Crystal record: Sn5CuO6 (Pmm2)

Sn5CuO6 was built from Sn5ZnO6 (Pmm2; itself made from SnO by substitution) by replacing Zn by Cu.

VASP relaxed the cell in PBE+D3(BJ), with PBE PAW potentials (O, Cu, Sn_d), a 520 eV cutoff, Gaussian smearing of 0.1 eV.

Computing times, on virtual CPUs of a shared server
Method | k-points | One run
PBE+D3(BJ) (VASP) | 9×3×7 | 2.8 min on 4 CPUs
One run is the wall time to compute the 12-atom cell from scratch, at fixed geometry with those k-points, plus any analysis of its bands, orbitals and charges, which differs between methods.

The density of states is a broadened average over interpolated bands, and can be 20% or more from the value at the Fermi level itself.

Property | PBE+D3(BJ)
Formation energy (eV/atom) | −1.186
Volume per atom (Å³) | 17.20
Density of states within 0.4 eV of E_F (states/eV per atom) | 0.18

It has no band gap in PBE+D3(BJ), and the states at the Fermi level are mainly Cu d and O p.

Orthorhombic, Pmm2 (No. 25), with a = 3.935 Å, b = 11.158 Å, c = 4.700 Å
O 1c (1/2, 0, 0.992), 2g (0, 0.1658, 0.971), 2h (1/2, 0.3297, 0.002), 1b (0, 1/2, 0.979)
Cu 1d (1/2, 1/2, 0.919)
Sn 1a (0, 0, 0.226), 2h (1/2, 0.1683, 0.734), 2g (0, 0.3307, 0.236)